Crystal record: Cs3KTa3BiO12 (R-3m)

Cs3KTa3BiO12 was built from K4Ta3BiO12 (Im-3m) by replacing 75% of the K by Cs in an ordered pattern.

How was it computed?
The geometry is from r2SCAN (VASP, 520 eV cutoff) under symmetry constraints. Single-point runs followed with the hybrid HSE06 (VASP). Values from PBEsol (VASP) and the machine-learned potential MACE-MPA-0 follow a separate relaxation.

Computing times, on virtual CPUs of a shared Intel Xeon server
Method | k-points | One run
r2SCAN (VASP) | 5×5×5 | 4.1 min on 4 CPUs
PBEsol (VASP) | 5×5×5 | 3.4 min on 2 CPUs
HSE06 (VASP) | 3×3×3 | 17 min on 16 CPUs
MACE-MPA-0 | n/a | under 1 s on 1 CPU
One run is the wall time to compute the 20-atom cell from scratch, at fixed geometry with those k-points, plus any analysis of its bands, orbitals and charges, which differs between methods.

A machine-learned potential finds that this structure, once disturbed, distorts and gains at least 18 meV per atom. Spin-orbit coupling is left out of the properties listed below, though the crystal holds Bi. The density of states is a broadened average over interpolated bands, and can be 20% or more from the value at the Fermi level itself.

Where are the atoms?
data_Cs3KTa3BiO12
_symmetry_space_group_name_H-M 'R-3m'
_symmetry_Int_Tables_number 166
_cell_length_a 11.666
_cell_length_b 11.666
_cell_length_c 7.169
_cell_angle_alpha 90
_cell_angle_beta 90
_cell_angle_gamma 120
loop_
_atom_site_label
_atom_site_fract_x
_atom_site_fract_y
_atom_site_fract_z
O1 0 0.2481 0.5
O2 0.085 0.17 0.179
Cs1 0 0.5 0.5
K1 0 0 0.5
Ta1 0 0.5 0
Bi1 0 0 0

What does the calculation predict?
Property | Method and value
Band gap (eV) | r2SCAN gives 0.14, HSE06 gives 1.03, PBEsol gives 0.00
Formation energy (eV/atom) | r2SCAN gives −2.319, PBEsol gives −2.204, MACE-MPA-0 gives −2.238
Volume per atom (Å³) | r2SCAN gives 14.08, PBEsol gives 13.95, MACE-MPA-0 gives 14.80
Bulk modulus (GPa) | MACE-MPA-0 gives 99
Density of states within 0.4 eV of E_F (states/eV per atom) | PBEsol gives 0.40

The r2SCAN gap is so narrow that the bands may be crossed or inverted.

What is known of its stability?
At 0 K, MACE-MPA-0 finds it unstable, with imaginary vibration at the zone centre (down to 226i cm⁻¹).